Crystal record: IrNi2Cu2Al5 (P4mm)

IrNi2Cu2Al5 was derived from CoNi2Cu2Al5 (P4mm; itself made from NiAl by substitution) by replacing Co by Ir.

Method
r2SCAN: meta-GGA DFT, gave the structure
PBEsol: plane-wave DFT, relaxed for itself
PET-OMat-S: machine-learned potential, relaxed for itself

Computing times, on virtual CPUs of a shared AMD EPYC server
Method | k-points | One run
r2SCAN | 11×11×2 | 59 s on 1 CPU
PBEsol | 11×11×2 | 28 s on 1 CPU
r2SCAN (second run) | 11×11×2 | 39 s on 1 CPU
PET-OMat-S | n/a | under 1 s on 1 CPU
One run is the wall time to compute the 10-atom cell from scratch, at fixed geometry with those k-points, plus any analysis of its bands, orbitals and charges, which differs between methods.

r2SCAN: This metal's shear constants change too much with the k-mesh or smearing to give. The properties listed below are for a state with no moment on Ni. The density of states is a broadened average over interpolated bands, and can be 20% or more from the value at the Fermi level itself.

Structure
The crystal is tetragonal (P4mm). Its primitive cell in extended XYZ format, in Å:
10
Lattice="2.9414 0 0 0 2.9414 0 0 0 14.498" pbc="T T T"
Al 1.471 1.471 1.499
Al 1.471 1.471 4.475
Al 1.471 1.471 7.229
Al 1.471 1.471 9.988
Al 1.471 1.471 13.047
Ir 0 0 11.551
Ni 0 0 5.805
Ni 0 0 8.629
Cu 0 0 0.052
Cu 0 0 2.967

Stability
At 0 K, PBEsol finds no imaginary vibration at the zone centre.

Properties
Property | r2SCAN | PBEsol | PET-OMat-S
Formation energy (eV/atom) | −0.566 | −0.537 | −0.527
Volume per atom (Å³) | 12.54 | 12.51 | 12.84
Bulk modulus (GPa) | 171 | 168 | 151
Density of states at E_F (states/eV per atom) | 0.25 | 0.27 | n/a
Highest phonon at Γ (cm⁻¹) | n/a | 410 | 385

It has no band gap in r2SCAN.